Relaxed structures: La3Al4Ge2

In La3Al4Ge2, every Al atom was replaced by In or Sn. Each began in the structure of La3Al4Ge2, and the atoms and the lattice relaxed within its symmetry.

La3Al4Ge2 (C2/m), relaxed in r2SCAN (our DFT code):
{"group": "C2/m", "cell": {"a": 11.681, "b": 4.334, "c": 8.749, "beta": 99.24}, "sites": [["Al", "4i", 0.0502, 0, 0.3829], ["Al", "4i", 0.2264, 0.5, 0.0604], ["Ge", "4i", 0.1128, 0.5, 0.2792], ["La", "2a", 0, 0, 0], ["La", "4i", 0.1675, 0.5, 0.665]]}

La3Al4Ge2 (C2/m), relaxed in r2SCAN+SOC (our DFT code):
{"group": "C2/m", "cell": {"a": 11.679, "b": 4.334, "c": 8.748, "beta": 99.26}, "sites": [["Al", "4i", 0.0503, 0, 0.3829], ["Al", "4i", 0.2264, 0.5, 0.0604], ["Ge", "4i", 0.1128, 0.5, 0.2792], ["La", "2a", 0, 0, 0], ["La", "4i", 0.1675, 0.5, 0.665]]}

La3Al4Ge2 (C2/m), relaxed in HSEsol (our DFT code):
{"group": "C2/m", "cell": {"a": 11.499, "b": 4.309, "c": 8.665, "beta": 100.12}, "sites": [["Al", "4i", 0.0493, 0, 0.382], ["Al", "4i", 0.2271, 0.5, 0.0611], ["Ge", "4i", 0.1128, 0.5, 0.2792], ["La", "2a", 0, 0, 0], ["La", "4i", 0.168, 0.5, 0.6644]]}

La3Al4Ge2 (C2/m), relaxed in HSE06 (our DFT code):
{"group": "C2/m", "cell": {"a": 11.611, "b": 4.333, "c": 8.725, "beta": 99.72}, "sites": [["Al", "4i", 0.0497, 0, 0.3826], ["Al", "4i", 0.2269, 0.5, 0.0605], ["Ge", "4i", 0.1129, 0.5, 0.2792], ["La", "2a", 0, 0, 0], ["La", "4i", 0.1677, 0.5, 0.6648]]}

La3Al4Ge2 (C2/m), relaxed in LDA (CP2K):
{"group": "C2/m", "cell": {"a": 11.394, "b": 4.275, "c": 8.588, "beta": 100.23}, "sites": [["Al", "4i", 0.0498, 0, 0.3824], ["Al", "4i", 0.2266, 0.5, 0.0607], ["Ge", "4i", 0.1126, 0.5, 0.2791], ["La", "2a", 0, 0, 0], ["La", "4i", 0.1682, 0.5, 0.6643]]}

La3In4Ge2 (C2/m), relaxed in PBEsol (our DFT code):
{"group": "C2/m", "cell": {"a": 11.934, "b": 4.536, "c": 9.046, "beta": 101.99}, "sites": [["Ge", "4i", 0.1415, 0.5, 0.3096], ["In", "4i", 0.0288, 0, 0.358], ["In", "4i", 0.1955, 0.5, 0.0362], ["La", "2a", 0, 0, 0], ["La", "4i", 0.1725, 0.5, 0.6627]]}

La3In4Ge2 (C2/m), relaxed in r2SCAN+SOC (our DFT code):
{"group": "C2/m", "cell": {"a": 12.254, "b": 4.537, "c": 9.152, "beta": 99.75}, "sites": [["Ge", "4i", 0.1447, 0.5, 0.312], ["In", "4i", 0.0296, 0, 0.3576], ["In", "4i", 0.1939, 0.5, 0.035], ["La", "2a", 0, 0, 0], ["La", "4i", 0.1721, 0.5, 0.6636]]}

La3In4Ge2 (C2/m), relaxed in HSEsol (our DFT code):
{"group": "C2/m", "cell": {"a": 11.989, "b": 4.51, "c": 9.035, "beta": 101.06}, "sites": [["Ge", "4i", 0.1406, 0.5, 0.3084], ["In", "4i", 0.0309, 0, 0.3597], ["In", "4i", 0.1972, 0.5, 0.0381], ["La", "2a", 0, 0, 0], ["La", "4i", 0.172, 0.5, 0.663]]}

La3In4Ge2 (C2/m), relaxed in HSE06 (our DFT code):
{"group": "C2/m", "cell": {"a": 12.161, "b": 4.548, "c": 9.134, "beta": 100.66}, "sites": [["Ge", "4i", 0.1425, 0.5, 0.3099], ["In", "4i", 0.0304, 0, 0.3588], ["In", "4i", 0.1956, 0.5, 0.0366], ["La", "2a", 0, 0, 0], ["La", "4i", 0.1722, 0.5, 0.6631]]}

La3In4Ge2 (C2/m), relaxed in LDA (CP2K):
{"group": "C2/m", "cell": {"a": 11.875, "b": 4.495, "c": 8.977, "beta": 101.58}, "sites": [["Ge", "4i", 0.1413, 0.5, 0.3091], ["In", "4i", 0.0299, 0, 0.3587], ["In", "4i", 0.1958, 0.5, 0.0366], ["La", "2a", 0, 0, 0], ["La", "4i", 0.1719, 0.5, 0.6629]]}

La3Sn4Ge2 (C2/m), relaxed in PBEsol (our DFT code):
{"group": "C2/m", "cell": {"a": 12.196, "b": 4.253, "c": 10.759, "beta": 120.15}, "sites": [["Ge", "4i", 0.0993, 0.5, 0.2501], ["La", "2a", 0, 0, 0], ["La", "4i", 0.1873, 0.5, 0.6057], ["Sn", "4i", 0.0081, 0, 0.3384], ["Sn", "4i", 0.2439, 0.5, 0.0927]]}

La3Sn4Ge2 (C2/m), relaxed in r2SCAN+SOC (our DFT code):
{"group": "C2/m", "cell": {"a": 12.499, "b": 4.252, "c": 11.039, "beta": 120.9}, "sites": [["Ge", "4i", 0.1038, 0.5, 0.2527], ["La", "2a", 0, 0, 0], ["La", "4i", 0.1834, 0.5, 0.6028], ["Sn", "4i", 0.0077, 0, 0.3305], ["Sn", "4i", 0.2467, 0.5, 0.092]]}

La3Sn4Ge2 (C2/m), relaxed in HSEsol (our DFT code):
{"group": "C2/m", "cell": {"a": 12.25, "b": 4.226, "c": 10.818, "beta": 120.38}, "sites": [["Ge", "4i", 0.1005, 0.5, 0.2502], ["La", "2a", 0, 0, 0], ["La", "4i", 0.1853, 0.5, 0.6036], ["Sn", "4i", 0.0072, 0, 0.3332], ["Sn", "4i", 0.2458, 0.5, 0.0926]]}

La3Sn4Ge2 (C2/m), relaxed in HSE06 (our DFT code):
{"group": "C2/m", "cell": {"a": 12.402, "b": 4.264, "c": 10.938, "beta": 120.46}, "sites": [["Ge", "4i", 0.1015, 0.5, 0.2501], ["La", "2a", 0, 0, 0], ["La", "4i", 0.1854, 0.5, 0.603], ["Sn", "4i", 0.0075, 0, 0.3329], ["Sn", "4i", 0.2464, 0.5, 0.0929]]}

La3Sn4Ge2 (C2/m), relaxed in LDA (CP2K):
{"group": "C2/m", "cell": {"a": 12.127, "b": 4.215, "c": 10.734, "beta": 120.24}, "sites": [["Ge", "4i", 0.0997, 0.5, 0.2503], ["La", "2a", 0, 0, 0], ["La", "4i", 0.1854, 0.5, 0.6042], ["Sn", "4i", 0.0071, 0, 0.3354], ["Sn", "4i", 0.2453, 0.5, 0.0922]]}

La3Sn4Ge2 (C2/m), held on the lattice of La3Al4Ge2, relaxed in r2SCAN (our DFT code):
{"group": "C2/m", "cell": {"a": 11.681, "b": 4.334, "c": 8.749, "beta": 99.24}, "sites": [["Ge", "4i", 0.1474, 0.5, 0.3327], ["La", "2a", 0, 0, 0], ["La", "4i", 0.1708, 0.5, 0.6738], ["Sn", "4i", 0.032, 0, 0.357], ["Sn", "4i", 0.195, 0.5, 0.0523]]}

La3Sn4Ge2 (C2/m), held on the lattice of La3Al4Ge2, relaxed in PBEsol (our DFT code):
{"group": "C2/m", "cell": {"a": 11.448, "b": 4.325, "c": 8.665, "beta": 100.85}, "sites": [["Ge", "4i", 0.15, 0.5, 0.3313], ["La", "2a", 0, 0, 0], ["La", "4i", 0.1689, 0.5, 0.6725], ["Sn", "4i", 0.0333, 0, 0.3576], ["Sn", "4i", 0.1945, 0.5, 0.0498]]}

La3Sn4Ge2 (C2/m), held on the lattice of La3Al4Ge2, relaxed in r2SCAN+SOC (our DFT code):
{"group": "C2/m", "cell": {"a": 11.679, "b": 4.334, "c": 8.749, "beta": 99.26}, "sites": [["Ge", "4i", 0.1473, 0.5, 0.3328], ["La", "2a", 0, 0, 0], ["La", "4i", 0.1708, 0.5, 0.674], ["Sn", "4i", 0.0319, 0, 0.357], ["Sn", "4i", 0.1951, 0.5, 0.0525]]}

La3Sn4Ge2 (C2/m), held on the lattice of La3Al4Ge2, relaxed in HSEsol (our DFT code):
{"group": "C2/m", "cell": {"a": 11.499, "b": 4.309, "c": 8.664, "beta": 100.11}, "sites": [["Ge", "4i", 0.1466, 0.5, 0.3293], ["La", "2a", 0, 0, 0], ["La", "4i", 0.1703, 0.5, 0.6723], ["Sn", "4i", 0.0325, 0, 0.3579], ["Sn", "4i", 0.1951, 0.5, 0.0504]]}

La3Sn4Ge2 (C2/m), held on the lattice of La3Al4Ge2, relaxed in HSE06 (our DFT code):
{"group": "C2/m", "cell": {"a": 11.611, "b": 4.333, "c": 8.724, "beta": 99.72}, "sites": [["Ge", "4i", 0.1477, 0.5, 0.3322], ["La", "2a", 0, 0, 0], ["La", "4i", 0.1702, 0.5, 0.6738], ["Sn", "4i", 0.0326, 0, 0.3576], ["Sn", "4i", 0.1953, 0.5, 0.052]]}

La3Sn4Ge2 (C2/m), held on the lattice of La3Al4Ge2, relaxed in LDA (CP2K):
{"group": "C2/m", "cell": {"a": 11.395, "b": 4.275, "c": 8.587, "beta": 100.21}, "sites": [["Ge", "4i", 0.1473, 0.5, 0.3276], ["La", "2a", 0, 0, 0], ["La", "4i", 0.1698, 0.5, 0.6714], ["Sn", "4i", 0.0328, 0, 0.3583], ["Sn", "4i", 0.1946, 0.5, 0.0482]]}
